Relaxed structures from a DFT study of In on Sr's site in SrTiO3 (Pm-3m)

They can include metastable forms and reference structures, such as a clean host or a free molecule. Learned potentials proposed many of the starting structures, and made any amorphous part.

A periodic cell (1 In, 36 O, 11 Sr and 12 Ti atoms, charge -1), relaxed in r2SCAN:
60
Lattice="3.9067 7.8133 3.9067 3.9067 3.9067 -7.8133 -3.9067 7.8133 -3.9067" pbc="T T T"
O 0 9.81 -9.696
Sr 0.02 7.816 -7.813
O 2.015 9.838 -7.84
Sr 0.026 11.718 -7.838
O 1.911 13.595 -7.832
O 2.043 7.818 -5.971
O 0.014 9.684 -5.951
O 2.048 15.625 -5.968
O 3.908 5.808 -5.874
Ti 1.978 5.863 -5.859
Ti -1.931 9.77 -5.866
Ti 1.976 9.766 -5.863
O 3.909 13.584 -5.943
Ti 1.985 13.678 -5.864
O 0.007 5.953 -5.839
O 5.755 7.812 -5.806
O 3.904 9.86 -5.846
O 1.855 11.721 -5.81
O 5.756 15.625 -5.807
Sr 0.024 3.907 -3.912
O 1.983 5.97 -3.925
In -3.875 7.83 -3.898
Sr 0.004 7.813 -3.919
Sr 3.933 7.816 -3.917
O 1.903 9.664 -3.932
O 5.845 9.799 -3.937
O -1.861 9.88 -3.94
Sr 0.029 11.727 -3.918
Sr 3.956 11.724 -3.91
O 5.769 13.641 -3.934
O 2.02 13.747 -3.944
O 2.081 3.909 -2.098
O 2.08 11.719 -2.097
O 0.009 13.536 -2.066
O 0.011 2.095 -1.98
O 0.004 5.723 -2.013
Ti -1.92 5.865 -1.962
O -1.781 7.815 -2.006
O 3.897 9.643 -2.007
Ti -1.926 9.777 -1.958
Ti 1.981 9.773 -1.95
Ti 5.895 9.767 -1.951
Ti 1.984 13.679 -1.957
O 1.927 15.628 -1.968
Ti 1.973 5.862 -1.948
O 3.906 5.979 -1.925
O 1.82 7.812 -1.874
O 0.005 9.907 -1.923
O 5.731 11.721 -1.871
Sr 0.016 3.894 0.001
O 1.907 5.737 -0.03
Sr 0.008 7.814 0.003
Sr 3.935 7.816 0.013
O 5.809 9.687 -0.033
O 1.994 9.887 -0.028
Sr 0.027 11.745 0
O 1.969 13.546 -0.032
O 1.992 7.811 1.763
Ti 1.986 5.872 1.959
Ti 1.984 9.767 1.958

A periodic cell (1 In, 78 O, 25 Sr and 26 Ti atoms, charge -1), relaxed in r2SCAN:
130
Lattice="11.72 3.9067 0 0 11.72 -3.9067 3.9067 0 11.72" pbc="T T T"
O 3.909 9.71 -1.959
Ti 1.957 9.768 -1.951
Ti 5.86 9.768 -1.955
O 7.809 9.81 -1.952
Ti 9.769 9.764 -1.958
O 9.797 11.713 -1.967
O 7.804 13.617 -1.957
Ti 9.777 13.675 -1.957
O 1.924 7.806 -1.909
O 2.045 11.72 -1.936
O 5.802 11.719 -1.938
O 11.717 13.651 -1.891
In 0.015 0.004 0.015
O 2.014 2.038 -0.008
Sr 3.918 3.91 -0.003
Sr 7.834 3.908 -0.003
O 1.946 5.812 -0.006
O 5.878 5.882 -0.008
O 9.699 5.899 -0.007
Sr 3.909 7.817 -0.003
Sr 7.816 7.817 -0.004
Sr 11.723 7.798 0.003
O 5.853 9.748 -0.004
O 1.981 9.791 -0.001
O 9.776 9.776 -0.004
Sr 3.912 11.721 0.005
Sr 7.818 11.72 -0.005
Sr 11.722 11.715 -0.001
O 9.738 13.64 -0.002
O 5.908 3.908 1.92
O 3.91 5.833 1.935
Ti 1.957 5.855 1.948
Ti 5.872 5.863 1.95
O 1.978 7.809 1.91
O 9.782 7.82 1.943
O 7.817 9.749 1.936
O 5.882 11.722 1.925
Ti 9.769 13.673 1.944
O 11.721 13.652 1.919
Ti 1.962 1.953 1.956
O 3.912 2.007 1.963
Ti 5.868 1.953 1.953
O 1.936 3.912 1.991
O 9.674 3.906 2.019
O 7.808 5.908 1.971
Ti 9.775 5.857 1.952
O 11.718 5.887 1.999
O 5.832 7.815 1.966
Ti 1.954 9.766 1.958
O 3.909 9.793 1.97
Ti 5.863 9.769 1.96
Ti 9.77 9.763 1.952
O 11.722 9.786 1.954
O 9.75 11.718 1.971
O 1.963 1.932 3.907
O 5.867 1.98 3.905
Sr 3.908 3.906 3.903
Sr 7.809 3.905 3.908
Sr 11.724 3.906 3.89
O 5.845 5.827 3.899
O 1.963 5.889 3.9
O 9.757 5.891 3.907
Sr 3.908 7.813 3.897
Sr 7.816 7.817 3.903
Sr 11.725 7.815 3.906
O 9.765 9.748 3.904
O 5.885 9.782 3.894
Sr 3.912 11.723 3.924
Sr 7.815 11.722 3.903
Sr 11.723 11.723 3.906
O 13.646 13.631 3.892
O 9.78 13.696 3.896
O 9.793 3.905 5.826
O 11.72 5.881 5.848
O 5.902 7.808 5.802
O 13.702 7.819 5.826
O 3.906 9.683 5.785
O 5.895 11.719 5.818
O 9.786 11.718 5.835
O 3.908 1.929 5.857
Ti 5.861 1.956 5.866
O 7.815 1.976 5.865
O 5.833 3.911 5.883
O 13.653 3.908 5.882
O 7.813 5.827 5.85
O 3.906 5.897 5.863
Ti 5.86 5.871 5.855
Ti 9.765 5.859 5.852
Ti 13.677 5.865 5.864
O 9.744 7.811 5.882
O 11.719 9.736 5.853
Ti 5.859 9.771 5.867
O 7.821 9.778 5.852
Ti 9.764 9.765 5.858
Ti 13.673 9.777 5.856
O 13.631 11.715 5.862
Ti 9.769 13.675 5.855
O 11.713 13.692 5.851
Ti 13.681 13.682 5.866
O 5.863 1.937 7.803
Sr 3.909 3.914 7.807
Sr 7.812 3.905 7.813
Sr 11.723 3.909 7.806
O 9.757 5.834 7.805
O 5.865 5.907 7.806
O 13.668 5.9 7.801
Sr 3.908 7.832 7.814
Sr 7.819 7.81 7.812
Sr 11.724 7.81 7.811
O 5.905 9.677 7.805
O 9.767 9.791 7.81
O 13.668 9.755 7.807
Sr 7.802 11.723 7.81
Sr 11.722 11.721 7.808
O 13.621 13.637 7.805
O 9.759 13.65 7.807
O 7.821 1.938 9.739
O 3.906 2.046 9.712
O 5.909 3.914 9.709
O 13.646 3.906 9.673
O 11.716 5.837 9.737
O 9.808 7.815 9.739
Ti 5.862 1.953 9.774
O 9.745 3.909 9.782
O 3.907 5.82 9.754
Ti 5.865 5.86 9.765
O 7.819 5.898 9.77
Ti 9.777 5.862 9.763
Ti 13.683 5.858 9.775
O 13.623 7.821 9.765

A periodic cell (1 In, 36 O, 11 Sr and 12 Ti atoms, charge +1), relaxed in r2SCAN:
60
Lattice="3.9067 7.8133 3.9067 3.9067 3.9067 -7.8133 -3.9067 7.8133 -3.9067" pbc="T T T"
Ti 1.872 9.807 -9.768
Ti 1.892 13.645 -9.815
O 1.886 11.755 -9.552
O -0.001 9.623 -9.541
O 1.796 6.098 -7.802
Sr 3.859 7.79 -7.84
O 2.071 9.663 -7.805
Sr -0.034 11.716 -7.85
Sr 3.871 11.721 -7.834
O 1.862 13.814 -7.785
Sr 3.872 15.605 -7.828
O 2.318 3.938 -6.249
O -1.741 7.833 -6.007
O -0.004 9.906 -5.955
O 2.053 11.734 -5.956
Ti 1.945 5.883 -5.918
O 3.93 6.07 -5.925
Ti 5.783 9.71 -5.928
Ti 1.909 9.769 -5.88
Ti 1.889 13.653 -5.915
Ti 5.795 13.684 -5.866
O 3.917 13.771 -5.949
Ti -1.977 9.728 -5.849
O -0.021 13.567 -5.775
O 1.845 15.65 -5.753
O 0.004 5.711 -5.714
O 1.84 7.829 -5.714
O 3.901 9.666 -5.738
O 5.743 11.722 -5.63
In 7.523 11.468 -4.174
O 1.788 2.125 -3.889
O 2.047 5.688 -3.93
O -2.37 6.254 -3.883
Sr -0.039 7.818 -3.926
Sr 3.869 7.809 -3.919
O -1.763 9.695 -3.872
O 6.055 9.655 -3.909
O 1.854 9.913 -3.884
Sr -0.038 11.717 -3.929
Sr 3.855 11.726 -3.924
O 2.014 13.573 -3.885
Sr 3.874 15.628 -3.918
O -1.801 3.924 -2.119
O -0.035 5.983 -2.139
O 2.061 7.825 -2.066
O 3.946 9.947 -2.063
O -1.81 11.749 -2.051
O -0.022 13.905 -2.078
Ti 1.883 5.837 -2.014
Ti 5.837 9.737 -1.966
Ti 1.901 9.769 -1.967
Ti 1.924 13.694 -2.007
O 1.77 3.893 -1.829
O 0.032 9.695 -1.801
O 1.838 11.777 -1.76
O 0.016 1.579 -1.575
Sr 3.876 7.8 -0.051
O 1.805 5.98 -0.011
O 2.124 9.64 0.047
Sr 3.872 11.717 -0.017

A periodic cell (1 In, 36 O, 11 Sr and 12 Ti atoms, charge +1), relaxed in HSE06:
60
Lattice="3.9067 7.8133 3.9067 3.9067 3.9067 -7.8133 -3.9067 7.8133 -3.9067" pbc="T T T"
Ti 1.866 9.808 -9.842
Ti 1.828 13.644 -9.796
O 1.91 11.678 -9.542
Sr -0.041 11.728 -7.872
Sr 3.842 15.656 -7.865
O 2.174 5.947 -7.803
Sr 3.856 7.828 -7.837
Sr 3.846 11.726 -7.839
O 2.093 13.761 -7.78
O 1.847 9.63 -7.74
O -1.701 7.79 -5.998
O 3.93 9.664 -5.958
Ti -1.993 9.768 -5.955
O 0.019 13.563 -5.965
Ti 1.904 5.894 -5.875
Ti 5.767 9.744 -5.896
Ti 1.868 9.794 -5.908
O 2.038 11.697 -5.907
Ti 1.872 13.696 -5.916
Ti 5.758 13.728 -5.936
O 3.958 17.379 -5.912
O 1.849 7.757 -5.735
O -0.01 9.842 -5.665
O 3.913 13.747 -5.711
O 1.863 15.615 -5.717
O 3.931 6.003 -5.614
O 5.759 11.698 -5.621
In 7.501 11.987 -4.199
Sr -0.017 11.746 -3.968
Sr 3.879 15.633 -3.967
O 2.044 2.112 -3.884
O 1.848 5.619 -3.898
O -1.74 5.916 -3.852
Sr -0.068 7.821 -3.932
Sr 3.822 7.822 -3.897
O -2.369 9.36 -3.852
O 5.727 9.499 -3.904
O 2.079 9.829 -3.877
Sr 3.834 11.73 -3.935
O 1.787 13.578 -3.839
O 6.253 11.669 -2.347
O -0.014 9.648 -2.122
Ti 5.815 9.759 -2.077
O -1.796 11.689 -2.119
O 3.967 13.468 -2.055
O -1.819 3.855 -2.022
Ti 1.872 5.861 -1.97
O 2.048 7.775 -2.043
Ti 1.837 9.805 -2.028
Ti 1.901 13.754 -1.973
O 3.968 9.94 -1.861
O 1.774 11.72 -1.851
O 0.05 5.906 -1.782
O 1.863 3.83 -1.734
O 0.043 14.041 -1.581
Sr 3.856 7.833 -0.077
O 1.828 9.644 0.009
Sr 3.809 11.725 -0.016
O 2.127 5.971 0.059
O 3.909 9.522 1.836

A periodic cell (1 In, 36 O, 11 Sr and 12 Ti atoms, net moment 1 μB), relaxed in HSE06:
60
Lattice="3.9067 7.8133 3.9067 3.9067 3.9067 -7.8133 -3.9067 7.8133 -3.9067" pbc="T T T"
Ti 1.885 13.646 -9.819
O 1.953 11.734 -9.633
Sr 3.863 7.803 -7.853
Sr -0.047 11.725 -7.853
Sr 3.863 15.652 -7.854
O 2.043 5.928 -7.785
O 1.96 9.709 -7.782
Sr 3.874 11.729 -7.842
O 2.024 13.758 -7.773
O 2.121 3.913 -5.951
Ti 1.907 5.884 -5.879
O -1.756 7.833 -5.922
Ti -2.007 9.736 -5.863
O 3.949 9.677 -5.876
Ti 5.792 9.716 -5.904
Ti 1.898 9.778 -5.921
O 2.086 11.733 -5.891
O 0.037 13.592 -5.885
Ti 1.896 13.674 -5.907
Ti 5.789 13.741 -5.909
O 3.967 6.013 -5.765
O 1.885 7.817 -5.779
O 0.046 9.886 -5.828
O 3.941 13.785 -5.797
O 1.882 15.642 -5.77
O 3.958 17.455 -5.835
O 5.809 11.733 -5.709
In 7.352 11.711 -4.08
O 2.003 2.046 -3.887
O 1.937 5.787 -3.894
O -1.812 5.882 -3.869
Sr -0.04 7.826 -3.927
Sr 3.864 7.821 -3.908
O 5.866 9.715 -3.875
O -1.886 9.774 -3.874
O 2.012 9.836 -3.882
Sr -0.025 11.715 -3.938
Sr 3.837 11.736 -3.921
O 1.926 13.629 -3.868
Sr 3.874 15.644 -3.927
O -1.811 3.898 -1.982
Ti 1.894 5.845 -1.977
Ti -2.022 5.909 -2.023
O 2.08 7.823 -1.999
O 0.051 9.693 -1.95
Ti 1.896 9.762 -2.002
Ti 5.804 9.759 -1.954
O -1.803 11.756 -1.983
O 3.961 13.576 -1.986
Ti 1.905 13.692 -1.974
O 1.894 3.923 -1.87
O 0.051 5.958 -1.885
O 3.947 9.884 -1.897
O 1.889 11.736 -1.871
O 0.046 13.827 -1.853
O 2.036 5.946 0.036
Sr 3.869 7.817 -0.016
O 1.954 9.7 0.04
Sr 3.873 11.733 -0.015
O 3.953 9.665 1.951

A periodic cell (1 In, 36 O, 11 Sr and 12 Ti atoms, charge -1), relaxed in HSE06:
60
Lattice="3.9067 7.8133 3.9067 3.9067 3.9067 -7.8133 -3.9067 7.8133 -3.9067" pbc="T T T"
Ti 1.946 9.767 -9.771
O 1.998 11.742 -9.683
O 1.92 5.934 -7.799
Sr 0.001 7.821 -7.813
O -1.926 9.777 -7.805
O 1.946 9.754 -7.802
Sr -0.004 11.72 -7.833
O 1.99 13.716 -7.799
Ti 1.946 5.868 -5.87
O -1.865 7.826 -5.916
O 3.906 9.723 -5.885
Ti -1.959 9.77 -5.863
Ti 1.951 9.773 -5.87
O 2.008 11.73 -5.873
O 5.768 11.738 -5.912
O 0.006 13.649 -5.883
Ti 1.957 13.688 -5.862
O 1.924 3.92 -5.789
O 3.909 5.956 -5.771
O 1.904 7.83 -5.829
O 0.012 9.833 -5.848
O 3.91 13.738 -5.839
O 1.913 15.633 -5.824
O 3.908 17.508 -5.822
Sr -0.001 3.913 -3.912
O -1.875 5.822 -3.899
O 1.919 5.893 -3.887
Sr -0.022 7.816 -3.916
Sr 3.901 7.824 -3.902
O 5.786 9.725 -3.896
O -1.909 9.836 -3.902
O 1.98 9.783 -3.897
Sr -0.003 11.728 -3.911
Sr 3.917 11.73 -3.906
O 1.948 13.66 -3.907
O 1.939 3.923 -1.971
Ti 1.944 5.86 -1.955
Ti -1.961 9.763 -1.961
O 0.013 9.77 -1.967
Ti 1.951 9.778 -1.952
O 1.949 11.729 -1.956
O 0.009 13.655 -1.99
O 3.911 13.653 -1.973
O -1.917 3.927 -1.95
O 0.006 5.888 -1.915
O 1.976 7.826 -1.935
O 3.903 9.786 -1.905
Ti 5.859 9.781 -1.949
O -1.918 11.738 -1.946
Ti 1.954 13.682 -1.949
Sr 0.001 3.895 -0.009
O 1.972 5.854 0.002
Sr -0.002 7.817 -0.007
Sr 3.903 7.817 0.013
O 1.919 9.796 0.009
Sr -0.002 11.734 -0.005
Ti 1.953 9.768 1.95
O 3.912 9.802 1.877
Ti 1.953 5.857 1.954
In 3.901 7.814 3.901

A periodic cell (1 In, 36 O, 11 Sr and 12 Ti atoms, net moment 1 μB), relaxed in HSE06:
60
Lattice="3.9067 7.8133 3.9067 3.9067 3.9067 -7.8133 -3.9067 7.8133 -3.9067" pbc="T T T"
Ti 1.883 9.772 -9.825
O 1.976 11.742 -9.657
O 0.027 9.713 -9.57
Sr -0.028 11.714 -7.87
O 2.098 9.735 -7.781
O 1.873 13.718 -7.783
O 0.022 9.835 -5.964
O 3.942 13.721 -5.963
Ti 1.97 5.819 -5.947
O 3.921 5.976 -5.893
O -1.878 7.833 -5.855
Ti -1.993 9.75 -5.912
Ti 1.91 9.736 -5.923
O 2.029 11.733 -5.87
Ti 1.909 13.655 -5.939
O 1.964 3.933 -5.796
O 1.906 7.836 -5.796
O 5.854 11.739 -5.792
O 1.932 15.644 -5.824
O -0.006 5.829 -5.722
O 3.942 9.728 -5.722
O 0.025 13.636 -5.745
Sr -0.029 7.793 -3.96
Sr -0.012 11.711 -3.96
Sr 3.912 11.696 -3.969
O 2.066 5.857 -3.873
Sr 3.866 7.792 -3.943
O -1.786 9.8 -3.87
O 1.858 9.81 -3.88
O 6.044 9.804 -3.873
O 2.083 13.654 -3.883
O 5.725 13.753 -3.871
Sr 3.885 15.62 -3.943
O 0.019 5.917 -2.058
O 3.941 9.815 -2.065
O -1.875 3.914 -1.971
Ti 1.897 5.843 -2.035
Ti -2.004 9.709 -2.043
Ti 1.903 9.742 -2.015
Ti 5.838 9.764 -2.001
Ti 2.001 13.636 -2.036
O 0.023 13.792 -2.04
O 1.911 3.915 -1.917
O 2.02 7.827 -1.949
O 1.921 11.742 -1.901
O -1.861 11.75 -1.94
O 0.024 1.886 -1.814
O 0.033 9.737 -1.827
Sr -0.041 3.863 -0.069
Sr -0.034 7.801 -0.051
Sr 3.892 7.802 -0.079
Sr -0.032 11.706 -0.054
O 1.852 5.887 0.023
O 2.089 9.751 0.022
O 5.752 9.793 0.032
Sr 3.891 11.711 -0.043
O 1.822 13.726 0.033
Ti 1.89 5.792 1.865
Ti 1.911 9.774 1.879
In 3.81 7.586 3.464

A periodic cell (1 In, 36 O, 11 Sr and 12 Ti atoms, charge +1), relaxed in DD-RSH-CAM:
60
Lattice="3.9067 7.8133 3.9067 3.9067 3.9067 -7.8133 -3.9067 7.8133 -3.9067" pbc="T T T"
Ti 1.869 9.803 -9.838
Ti 1.834 13.636 -9.79
O 1.913 11.675 -9.564
Sr -0.04 11.726 -7.869
Sr 3.837 15.652 -7.87
O 2.176 5.935 -7.804
Sr 3.859 7.832 -7.836
Sr 3.842 11.721 -7.845
O 2.071 13.743 -7.779
O 1.861 9.647 -7.741
O -1.718 7.789 -5.986
Ti -1.983 9.763 -5.951
Ti 1.916 5.896 -5.868
O 3.926 9.679 -5.941
Ti 5.767 9.742 -5.887
Ti 1.877 9.79 -5.903
O 2.022 11.697 -5.895
O 0.015 13.575 -5.947
Ti 1.874 13.693 -5.904
Ti 5.756 13.73 -5.94
O 3.958 17.388 -5.902
O 1.86 7.76 -5.751
O -0.012 9.835 -5.686
O 3.915 13.739 -5.728
O 1.869 15.611 -5.734
O 3.928 5.988 -5.628
O 5.775 11.7 -5.621
In 7.487 12.009 -4.213
Sr -0.018 11.743 -3.966
Sr 3.876 15.634 -3.962
O 2.033 2.095 -3.883
O 1.861 5.643 -3.899
O -1.757 5.905 -3.856
Sr -0.067 7.821 -3.93
Sr 3.83 7.819 -3.894
O -2.353 9.39 -3.852
O 5.742 9.514 -3.904
O 2.057 9.821 -3.877
Sr 3.833 11.732 -3.928
O 1.804 13.587 -3.845
O 6.226 11.667 -2.332
O -0.015 9.658 -2.103
Ti 5.825 9.758 -2.073
O -1.813 11.696 -2.102
O -1.828 3.852 -2.016
Ti 1.878 5.859 -1.962
O 2.035 7.777 -2.036
Ti 1.845 9.801 -2.025
O 3.972 13.486 -2.047
Ti 1.905 13.751 -1.964
O 3.966 9.922 -1.876
O 1.787 11.717 -1.865
O 1.867 3.832 -1.755
O 0.049 5.898 -1.803
O 0.044 14.021 -1.612
Sr 3.857 7.83 -0.079
O 1.839 9.655 0.012
Sr 3.816 11.729 -0.021
O 2.101 5.965 0.059
O 3.911 9.523 1.851

A periodic cell (1 In, 36 O, 11 Sr and 12 Ti atoms, net moment 1 μB), relaxed in DD-RSH-CAM:
60
Lattice="3.9067 7.8133 3.9067 3.9067 3.9067 -7.8133 -3.9067 7.8133 -3.9067" pbc="T T T"
Ti 1.882 13.639 -9.824
O 0.063 9.694 -9.703
O 1.998 11.735 -9.666
Sr 3.852 7.795 -7.858
Sr 3.858 15.654 -7.859
O 2.037 5.85 -7.779
O 2.006 9.746 -7.776
O -1.923 9.821 -7.792
Sr -0.047 11.721 -7.848
Sr 3.868 11.73 -7.846
O 2.004 13.721 -7.777
O 2.074 3.916 -5.888
O 0.058 5.816 -5.858
Ti 1.902 5.884 -5.869
O -1.808 7.835 -5.901
Ti -2.014 9.738 -5.859
Ti 5.798 9.714 -5.916
O 0.051 9.836 -5.856
Ti 1.899 9.777 -5.918
O 2.039 11.734 -5.862
Ti 1.903 13.678 -5.91
O 3.966 5.966 -5.787
O 1.935 7.817 -5.817
O 3.951 9.731 -5.824
O 5.884 11.731 -5.762
O 0.041 13.65 -5.849
O 3.953 13.733 -5.826
O 1.938 15.647 -5.816
In 7.283 11.676 -4.023
O -1.858 5.85 -3.87
O 1.971 5.833 -3.886
Sr -0.059 7.823 -3.933
Sr 3.856 7.815 -3.918
O -1.87 9.807 -3.875
O 1.98 9.807 -3.876
O 5.944 9.807 -3.87
Sr -0.035 11.717 -3.946
Sr 3.815 11.737 -3.929
O 1.975 13.657 -3.873
Sr 3.866 15.639 -3.93
O 0.06 1.929 -1.955
Ti 1.894 5.847 -1.986
Ti -2.016 5.912 -2.017
O 2.031 7.829 -1.96
Ti 1.891 9.769 -2.001
Ti 1.896 13.696 -1.98
O -1.866 3.905 -1.941
O 1.951 3.928 -1.903
O 0.05 5.908 -1.914
O 0.046 9.75 -1.917
O 3.958 9.825 -1.934
Ti 5.807 9.757 -1.93
O -1.864 11.746 -1.938
O 1.949 11.737 -1.91
O 0.056 13.743 -1.926
O 1.986 5.911 0.032
Sr 3.858 7.811 -0.015
O 1.982 9.74 0.036
Sr 3.86 11.733 -0.023
Ti 1.898 9.83 1.897

A periodic cell (1 In, 36 O, 11 Sr and 12 Ti atoms, charge -1), relaxed in DD-RSH-CAM:
60
Lattice="3.9067 7.8133 3.9067 3.9067 3.9067 -7.8133 -3.9067 7.8133 -3.9067" pbc="T T T"
Ti 1.946 13.671 -9.772
O 1.999 11.739 -9.686
O 1.915 5.935 -7.8
Sr -0.004 7.82 -7.815
O -1.926 9.78 -7.805
O 1.946 9.756 -7.802
Sr -0.006 11.727 -7.827
O 1.989 13.714 -7.799
Ti 1.945 5.869 -5.869
O -1.865 7.826 -5.912
O 3.906 9.728 -5.885
Ti -1.958 9.771 -5.866
Ti 1.952 9.773 -5.87
Ti 5.858 9.76 -5.861
O 2.003 11.73 -5.872
O 5.773 11.736 -5.913
O 0.006 13.653 -5.875
Ti 1.956 13.689 -5.863
O 1.919 3.919 -5.79
O 3.909 5.95 -5.778
O 1.906 7.83 -5.833
O 0.013 9.827 -5.85
O 3.909 13.735 -5.844
O 1.913 15.633 -5.827
O 3.909 17.513 -5.817
Sr 0.002 3.913 -3.909
O -1.873 5.823 -3.902
O 1.919 5.891 -3.889
Sr -0.012 7.819 -3.91
Sr 3.901 7.82 -3.905
O 5.785 9.724 -3.896
O -1.906 9.837 -3.902
O 1.981 9.784 -3.898
Sr 0 11.728 -3.906
Sr 3.914 11.731 -3.908
In 7.805 11.718 -3.914
O 1.953 13.661 -3.909
O 1.94 3.924 -1.965
Ti -1.959 5.855 -1.959
Ti 1.945 5.862 -1.959
O 0.013 9.773 -1.96
Ti 1.949 9.778 -1.954
O 1.954 11.728 -1.954
O 0.008 13.65 -1.994
Ti 1.953 13.68 -1.954
O 3.91 13.658 -1.968
O -1.919 3.924 -1.949
O 0.007 5.885 -1.914
O 1.976 7.827 -1.933
O 3.903 9.786 -1.907
Ti 5.857 9.778 -1.949
O -1.921 11.736 -1.947
Sr -0.001 3.899 -0.004
O 1.969 5.855 0.001
Sr -0.002 7.819 -0.006
Sr 3.908 7.819 0.012
O 1.922 9.796 0.007
Sr -0.004 11.735 -0.004
Ti 1.95 9.767 1.948
O 3.912 9.807 1.881

A periodic cell (1 In, 36 O, 11 Sr and 12 Ti atoms, net moment 1 μB), relaxed in DD-RSH-CAM:
60
Lattice="3.9067 7.8133 3.9067 3.9067 3.9067 -7.8133 -3.9067 7.8133 -3.9067" pbc="T T T"
Ti 1.888 9.773 -9.828
O 1.991 11.741 -9.673
O 0.024 9.726 -9.612
Sr -0.028 11.71 -7.866
O 1.862 5.935 -7.774
O 2.054 9.747 -7.78
O 1.915 13.708 -7.785
Ti 1.977 5.821 -5.937
O 3.922 5.956 -5.855
Ti 1.91 9.739 -5.92
Ti -1.993 9.753 -5.908
O 0.02 9.806 -5.919
O 2.002 11.734 -5.859
Ti 1.913 13.655 -5.935
O 3.939 13.698 -5.92
O 1.947 3.935 -5.793
O -0.007 5.857 -5.768
O -1.927 7.833 -5.841
O 1.933 7.838 -5.805
O 3.943 9.753 -5.762
O 5.902 11.742 -5.787
O 0.026 13.657 -5.782
O 1.952 15.644 -5.833
Sr -0.035 7.794 -3.964
Sr -0.013 11.703 -3.967
Sr 3.91 11.697 -3.971
O 2.024 5.872 -3.871
Sr 3.868 7.791 -3.938
O -1.832 9.815 -3.872
O 1.902 9.798 -3.882
O 6.001 9.803 -3.874
O 2.04 13.669 -3.88
Sr 3.89 15.622 -3.947
O -1.902 3.914 -1.957
Ti 1.902 5.842 -2.028
O 0.021 5.896 -2.012
Ti -1.999 9.708 -2.039
Ti 1.911 9.742 -2.013
O 3.939 9.795 -2.021
Ti 5.84 9.766 -1.998
Ti 2.003 13.633 -2.029
O 0.021 13.755 -1.992
O 0.02 1.937 -1.868
O 1.936 3.918 -1.93
O 1.997 7.827 -1.946
O 0.033 9.752 -1.87
O -1.89 11.75 -1.932
O 1.941 11.74 -1.918
Sr -0.043 3.872 -0.069
Sr -0.038 7.801 -0.051
Sr 3.889 7.799 -0.09
Sr -0.03 11.7 -0.058
Sr 3.894 11.711 -0.051
O 1.896 5.882 0.024
O 2.042 9.757 0.023
O 5.797 9.782 0.033
O 1.881 13.697 0.036
Ti 1.891 5.788 1.865
Ti 1.91 9.782 1.883
In 3.795 7.586 3.449

A periodic cell (36 O, 12 Sr and 12 Ti atoms), relaxed in DD-RSH-CAM:
60
Lattice="3.9067 7.8133 3.9067 3.9067 3.9067 -7.8133 -3.9067 7.8133 -3.9067" pbc="T T T"
Ti 1.901 9.762 -9.803
Ti 1.909 13.671 -9.796
O 1.931 11.722 -9.74
O 1.954 5.879 -7.794
Sr 3.865 7.808 -7.838
O 1.955 9.754 -7.797
Sr -0.048 11.718 -7.842
Sr 3.863 11.716 -7.84
O 1.958 13.689 -7.801
Sr 3.863 15.626 -7.844
O 1.98 3.91 -5.864
Ti 1.912 5.857 -5.896
O -1.922 7.819 -5.867
O 3.92 9.743 -5.85
Ti -2.009 9.756 -5.888
O 0.014 9.798 -5.851
Ti 1.9 9.765 -5.899
Ti 5.808 9.765 -5.893
O 1.987 11.722 -5.864
O 0.015 13.651 -5.853
Ti 1.896 13.67 -5.891
O 3.922 13.701 -5.85
Ti 5.806 13.669 -5.897
O 3.916 17.557 -5.852
O 3.915 5.887 -5.85
O 1.933 7.817 -5.831
O 5.844 11.722 -5.829
O 1.936 15.628 -5.832
O 1.956 1.97 -3.895
O 1.952 5.848 -3.889
O -1.952 5.879 -3.891
Sr -0.041 7.81 -3.938
Sr 3.861 7.811 -3.938
O -1.952 9.752 -3.894
O 1.956 9.786 -3.887
O 5.863 9.75 -3.892
Sr -0.051 11.717 -3.932
Sr 3.868 11.716 -3.939
Sr 7.768 11.718 -3.933
O 1.956 13.657 -3.893
Sr 3.864 15.623 -3.931
O -1.923 3.91 -1.957
Ti 1.897 5.85 -1.986
O 1.985 7.817 -1.957
Ti 1.908 9.758 -1.993
Ti 5.81 9.763 -1.984
O -1.922 11.721 -1.958
Ti 1.907 13.665 -1.987
O 0.015 1.932 -1.945
O 1.934 3.914 -1.927
O 0.009 5.891 -1.944
O 0.008 9.742 -1.944
O 3.916 9.793 -1.943
O 1.934 11.723 -1.925
O 0.013 13.7 -1.943
O 3.914 13.65 -1.945
O 1.958 5.879 0.014
Sr 3.858 7.808 -0.025
O 1.955 9.754 0.02
Sr 3.865 11.715 -0.027
